InSbSe (Cm)

The starting structure is a calculated one from the Alexandria database (agm002018988).

HSE06+D3: hybrid DFT (VASP), gave the structure
r2SCAN+D3(BJ): meta-GGA DFT (VASP), relaxed for itself
PET-OMat-S+D3(BJ): machine-learned potential, relaxed for itself

Computing times, on virtual CPUs of a shared Intel Xeon server
Method | k-points | One run
HSE06+D3 (VASP) | 4×3×4 | 7.4 min on 16 CPUs
r2SCAN+D3(BJ) (VASP) | 7×4×7 | 3.1 min on 2 CPUs
r2SCAN+rVV10 (VASP) | 7×4×7 | 8.5 min on 1 CPU
mTASK (VASP) | 7×4×7 | 29 min on 1 CPU
HSE03 (VASP) | 4×3×4 | 2.5 min on 16 CPUs
PET-OMat-S+D3(BJ) | n/a | under 1 s on 1 CPU
One run is the wall time to compute the 6-atom cell from scratch, at fixed geometry with those k-points, plus any analysis of its bands, orbitals and charges, which differs between methods. Semilocal runs correct the energies, forces and stresses of HSE06+D3 (VASP) for a coarse k-mesh, and a single run's time leaves them out.

Spin-orbit coupling is left out of the properties listed below, though the crystal holds Sb. HSE06+D3 (VASP): In tests on layered crystals, this functional mostly had a layer's own lattice within 1%, but put the layers 2 to 3% too far apart. The HSE06+D3 k-mesh is coarse, which can put its gap about 0.05 eV off.

The crystal is monoclinic (Cm). Its primitive cell in POSCAR format:
InSbSe
1.0
0 4.0611 0
2.8499 0 -6.2276
-8.1024 -2.0306 0.0053
Se In Sb
2 2 2
Direct
0.4233 0.7409 0.8466
0.8961 0.2137 0.7922
0.9996 0.9996 0.9993
0.49 0.4499 0.9801
0.185 0.2745 0.37
0.6784 0.5575 0.3568

Property | Method and value
Band gap (eV) | HSE06+D3 gives 1.53, r2SCAN+D3(BJ) gives 1.21
Formation energy (eV/atom) | r2SCAN+D3(BJ) gives −0.410, PET-OMat-S+D3(BJ) gives −0.255
Volume per atom (Å³) | HSE06+D3 gives 34.14, r2SCAN+D3(BJ) gives 33.64, PET-OMat-S+D3(BJ) gives 32.93
Bulk modulus (GPa) | PET-OMat-S+D3(BJ) gives 20
Harmonic-mean electron mass (m_e) | r2SCAN+D3(BJ) gives 0.263

In HSE06+D3 the gap is indirect; the conduction edge is mainly In s and Se p. Rev-vdW-DF2 in the program VASP disagrees on the band gap, giving 0.80 eV.

At 0 K, PET-OMat-S+D3(BJ) finds no imaginary vibration in a supercell of 24 atoms.